Relaxed structures: Mo4S5Te3

One point defect at a time was put into Mo4S5Te3: Te-on-S antisite (site 5 of 5); Mo-on-Te antisite (site 1 of 3); S interstitial. The perfect cell has 24 atoms. Its lattice was held, and the atoms relaxed.

Mo4S5Te3 (Pm), relaxed in r2SCAN+D3(BJ):
{"group": "Pm", "cell": {"a": 5.686, "b": 3.302, "c": 13.375, "beta": 92.24}, "sites": [["Mo", "1a", 0.1903, 0, 0.2384], ["Mo", "1a", 0.8308, 0, 0.7559], ["Mo", "1b", 0.3027, 0.5, 0.7566], ["Mo", "1b", 0.6756, 0.5, 0.2384], ["S", "1a", 0.1421, 0, 0.6415], ["S", "1a", 0.1618, 0, 0.8717], ["S", "1a", 0.8409, 0, 0.1292], ["S", "1b", 0.3366, 0.5, 0.123], ["S", "1b", 0.3597, 0.5, 0.3516], ["Te", "1a", 0.8645, 0, 0.3813], ["Te", "1b", 0.6337, 0.5, 0.6172], ["Te", "1b", 0.6614, 0.5, 0.8954]]}

Mo4S5Te3 (Pm), relaxed in rVV10:
{"group": "Pm", "cell": {"a": 5.771, "b": 3.356, "c": 13.473, "beta": 92.6}, "sites": [["Mo", "1a", 0.1928, 0, 0.2381], ["Mo", "1a", 0.8286, 0, 0.7559], ["Mo", "1b", 0.3001, 0.5, 0.7567], ["Mo", "1b", 0.6776, 0.5, 0.2382], ["S", "1a", 0.1382, 0, 0.6408], ["S", "1a", 0.1612, 0, 0.8726], ["S", "1a", 0.8416, 0, 0.1284], ["S", "1b", 0.337, 0.5, 0.1218], ["S", "1b", 0.3635, 0.5, 0.3521], ["Te", "1a", 0.8691, 0, 0.3828], ["Te", "1b", 0.6291, 0.5, 0.6156], ["Te", "1b", 0.6612, 0.5, 0.897]]}

Mo4S5Te3 (Pm), relaxed in r2SCAN+D3(BJ)-ATM:
{"group": "Pm", "cell": {"a": 5.694, "b": 3.307, "c": 13.529, "beta": 92.29}, "sites": [["Mo", "1a", 0.1893, 0, 0.2385], ["Mo", "1a", 0.8317, 0, 0.756], ["Mo", "1b", 0.3037, 0.5, 0.7565], ["Mo", "1b", 0.6746, 0.5, 0.2385], ["S", "1a", 0.1427, 0, 0.6428], ["S", "1a", 0.1631, 0, 0.8702], ["S", "1a", 0.8396, 0, 0.1306], ["S", "1b", 0.3356, 0.5, 0.1244], ["S", "1b", 0.3589, 0.5, 0.3503], ["Te", "1a", 0.8637, 0, 0.3798], ["Te", "1b", 0.6347, 0.5, 0.6187], ["Te", "1b", 0.6624, 0.5, 0.8939]]}

A neutral Te-on-S antisite (site 5 of 5) in Mo4S5Te3 (Pm), 24-atom cell, relaxed in r2SCAN+D3(BJ):
24
Lattice="-5.685 3.302 -0.1098 5.685 3.302 0.1098 -0.2654 3.302 -13.3723" pbc="T T T"
Te -2.065 4.953 -11.965
Te -2.098 8.255 -11.982
S -4.928 6.608 -11.707
S 0.757 6.6 -11.597
Mo -4.091 4.953 -10.168
Mo -1.093 3.294 -10.087
Mo -1.093 6.612 -10.087
Mo 1.59 4.953 -10.046
S 0.71 3.297 -8.526
S 0.71 6.609 -8.526
Te -2.18 4.953 -8.267
Te 3.498 4.953 -8.145
Te -0.939 3.307 -5.189
Te -0.939 6.599 -5.189
S -3.79 4.953 -4.856
S 1.878 4.953 -4.672
Mo -1.976 4.953 -3.294
Mo 0.93 3.264 -3.239
Mo 3.742 4.953 -3.183
Mo 0.93 6.642 -3.239
S -1.012 3.3 -1.818
S 1.817 1.651 -1.674
S 4.673 3.304 -1.708
Te 1.785 4.953 -1.303

A neutral Te-on-S antisite (site 5 of 5) in Mo4S5Te3 (Pm), 24-atom cell, relaxed in rVV10:
24
Lattice="-5.7691 3.3563 -0.1283 5.7691 3.3563 0.1283 -0.3111 3.3563 -13.4689" pbc="T T T"
Te -2.123 5.034 -12.078
Te -2.162 8.391 -12.098
S -5.033 6.717 -11.819
S 0.736 6.709 -11.69
Mo -4.191 5.034 -10.256
Mo -1.145 3.347 -10.164
Mo -1.145 6.722 -10.164
Mo 1.573 5.034 -10.115
S 0.679 3.35 -8.576
S 0.679 6.719 -8.576
Te -2.257 5.034 -8.316
Te 3.504 5.034 -8.174
Te -0.95 3.361 -5.248
Te -0.95 6.708 -5.248
S -3.845 5.034 -4.91
S 1.905 5.034 -4.704
Mo 0.941 3.316 -3.256
Mo -2.01 5.034 -3.32
Mo 0.941 6.753 -3.256
Mo 3.792 5.034 -3.192
S -1.036 3.353 -1.824
S 1.834 1.678 -1.664
S 4.733 3.359 -1.696
Te 1.797 5.034 -1.282

A neutral Te-on-S antisite (site 5 of 5) in Mo4S5Te3 (Pm), 24-atom cell, relaxed in r2SCAN+D3(BJ)-ATM:
24
Lattice="-5.6933 3.3069 -0.1134 5.6933 3.3069 0.1134 -0.2714 3.3069 -13.5262" pbc="T T T"
Te -2.072 4.96 -12.085
Te -2.1 8.267 -12.098
S -4.934 6.618 -11.824
S 0.759 6.61 -11.711
Mo -4.098 4.96 -10.284
Mo -1.095 3.301 -10.204
Mo 1.591 4.96 -10.16
Mo -1.095 6.62 -10.204
S 0.708 3.302 -8.641
S 0.708 6.619 -8.641
Te -2.184 4.96 -8.382
Te 3.504 4.96 -8.258
Te -0.945 3.311 -5.231
Te -0.945 6.609 -5.231
S -3.801 4.96 -4.896
S 1.877 4.96 -4.707
Mo 0.926 3.27 -3.276
Mo -1.983 4.96 -3.335
Mo 0.926 6.651 -3.276
Mo 3.743 4.96 -3.219
S -1.02 3.306 -1.858
S 1.814 1.653 -1.713
S 4.673 3.308 -1.745
Te 1.785 4.96 -1.336

A neutral Mo-on-Te antisite (site 1 of 3) in Mo4S5Te3 (Pm), 24-atom cell, spin-polarized, relaxed in r2SCAN+D3(BJ):
24
Lattice="-5.685 3.302 -0.1098 5.685 3.302 0.1098 -0.2654 3.302 -13.3723" pbc="T T T"
Te -2.165 8.255 -11.985
Te -2.151 4.953 -11.918
S -5.003 6.585 -11.678
S 0.682 6.623 -11.569
Mo -4.165 4.953 -10.11
Mo 1.538 4.953 -10.055
Mo -1.187 3.246 -10.048
Mo -1.187 6.66 -10.048
S 0.66 3.307 -8.484
S 0.66 6.599 -8.484
Te -2.276 4.953 -8.185
Mo 3.37 4.953 -8.115
Te -0.875 3.289 -5.184
Te -0.875 6.617 -5.184
S -3.729 4.953 -4.842
S 1.979 4.953 -4.752
Mo -1.905 4.953 -3.297
Mo 1.028 3.304 -3.245
Mo 3.786 4.953 -3.169
Mo 1.028 6.602 -3.245
S -0.928 3.307 -1.811
S 1.886 1.651 -1.68
S 4.757 3.297 -1.701
S 1.887 4.953 -1.68

A neutral Mo-on-Te antisite (site 1 of 3) in Mo4S5Te3 (Pm), 24-atom cell, spin-polarized, relaxed in rVV10:
24
Lattice="-5.7691 3.3563 -0.1283 5.7691 3.3563 0.1283 -0.3111 3.3563 -13.4689" pbc="T T T"
Te -2.225 5.034 -12.053
Te -2.235 8.391 -12.125
S -5.123 6.661 -11.83
S 0.646 6.764 -11.702
Mo -4.26 5.034 -10.206
Mo 1.47 5.034 -10.184
Mo -1.241 3.306 -10.126
Mo -1.241 6.763 -10.126
S 0.627 3.368 -8.55
S 0.627 6.701 -8.55
Mo 3.257 5.034 -8.33
Te -2.341 5.034 -8.221
Te -0.866 3.344 -5.21
Te -0.866 6.724 -5.21
S -3.766 5.034 -4.86
S 2.019 5.034 -4.752
Mo -1.92 5.034 -3.288
Mo 1.059 3.359 -3.224
Mo 1.059 6.71 -3.224
Mo 3.847 5.034 -3.146
S -0.935 3.358 -1.786
S 4.834 3.354 -1.657
S 1.922 1.678 -1.636
S 1.921 5.034 -1.634

A neutral Mo-on-Te antisite (site 1 of 3) in Mo4S5Te3 (Pm), 24-atom cell, spin-polarized, relaxed in r2SCAN+D3(BJ)-ATM:
24
Lattice="-5.6933 3.3069 -0.1134 5.6933 3.3069 0.1134 -0.2714 3.3069 -13.5262" pbc="T T T"
Te -2.169 8.267 -12.1
Te -2.156 4.96 -12.036
S -5.007 6.592 -11.797
S 0.687 6.636 -11.683
Mo -1.185 3.252 -10.164
Mo -4.172 4.96 -10.224
Mo 1.531 4.96 -10.169
Mo -1.185 6.668 -10.164
S 0.658 3.312 -8.595
S 0.658 6.608 -8.595
Te -2.279 4.96 -8.297
Mo 3.386 4.96 -8.248
Te -0.88 3.295 -5.223
Te -0.88 6.625 -5.223
S -3.739 4.96 -4.882
S 1.973 4.96 -4.784
Mo 1.023 3.309 -3.282
Mo -1.913 4.96 -3.336
Mo 1.023 6.612 -3.282
Mo 3.785 4.96 -3.206
S -0.938 3.311 -1.851
S 1.883 1.653 -1.717
S 4.756 3.303 -1.738
S 1.883 4.96 -1.717

A neutral S interstitial in Mo4S5Te3 (Pm), 24-atom cell, relaxed in r2SCAN+D3(BJ):
25
Lattice="-5.685 3.302 -0.1098 5.685 3.302 0.1098 -0.2654 3.302 -13.3723" pbc="T T T"
Te -2.181 8.255 -12.294
Te -2.191 4.953 -12.245
S -5.034 6.595 -12.024
S 0.651 6.613 -11.915
Mo -1.202 3.303 -10.401
Mo -4.196 4.953 -10.447
Mo 1.479 4.953 -10.394
Mo -1.202 6.603 -10.401
S 3.415 4.953 -9.007
S 0.594 3.305 -8.841
S 0.594 6.601 -8.841
Te -2.263 4.953 -8.516
Te 2.53 4.953 -6.682
Te -0.748 3.285 -4.966
Te -0.748 6.62 -4.966
S -3.643 4.953 -4.604
S 2.04 4.953 -4.3
Mo -1.796 4.953 -3.085
Mo 1.105 3.271 -2.952
Mo 1.105 6.635 -2.952
Mo 3.928 4.953 -2.906
S -0.837 3.322 -1.571
S 4.848 3.282 -1.461
S 1.998 1.651 -1.437
S 1.982 4.953 -1.423

A neutral S interstitial in Mo4S5Te3 (Pm), 24-atom cell, relaxed in rVV10:
25
Lattice="-5.7691 3.3563 -0.1283 5.7691 3.3563 0.1283 -0.3111 3.3563 -13.4689" pbc="T T T"
Te -2.252 5.034 -12.351
Te -2.237 8.391 -12.4
S -5.134 6.703 -12.134
S 0.635 6.722 -12.005
Mo -1.246 3.364 -10.476
Mo -4.292 5.034 -10.527
Mo 1.463 5.034 -10.464
Mo -1.246 6.705 -10.476
S 3.437 5.034 -9.073
S 0.568 3.361 -8.884
S 0.568 6.708 -8.884
Te -2.331 5.034 -8.553
Te 2.533 5.034 -6.729
Te -0.763 3.339 -5.032
Te -0.763 6.73 -5.032
S -3.705 5.034 -4.662
S 2.057 5.034 -4.314
Mo -1.834 5.034 -3.12
Mo 1.11 3.32 -2.965
Mo 1.11 6.749 -2.965
Mo 3.977 5.034 -2.914
S -0.865 3.377 -1.582
S 4.904 3.336 -1.454
S 2.014 1.678 -1.429
S 1.995 5.034 -1.414

A neutral S interstitial in Mo4S5Te3 (Pm), 24-atom cell, relaxed in r2SCAN+D3(BJ)-ATM:
25
Lattice="-5.6933 3.3069 -0.1134 5.6933 3.3069 0.1134 -0.2714 3.3069 -13.5262" pbc="T T T"
Te -2.211 4.96 -12.373
Te -2.205 8.267 -12.425
S -5.061 6.605 -12.149
S 0.633 6.623 -12.036
Mo -4.221 4.96 -10.575
Mo -1.225 3.304 -10.525
Mo 1.463 4.96 -10.514
Mo -1.225 6.616 -10.525
S 3.394 4.96 -9.114
S 0.574 3.31 -8.964
S 0.574 6.61 -8.964
Te -2.286 4.96 -8.645
Te 2.546 4.96 -6.758
Te -0.736 3.293 -4.994
Te -0.736 6.628 -4.994
S -3.632 4.96 -4.634
S 2.062 4.96 -4.351
Mo -1.786 4.96 -3.11
Mo 1.122 3.28 -2.986
Mo 1.122 6.641 -2.986
Mo 3.944 4.96 -2.938
S -0.826 3.325 -1.6
S 2.009 1.653 -1.466
S 4.868 3.289 -1.486
S 1.999 4.96 -1.456
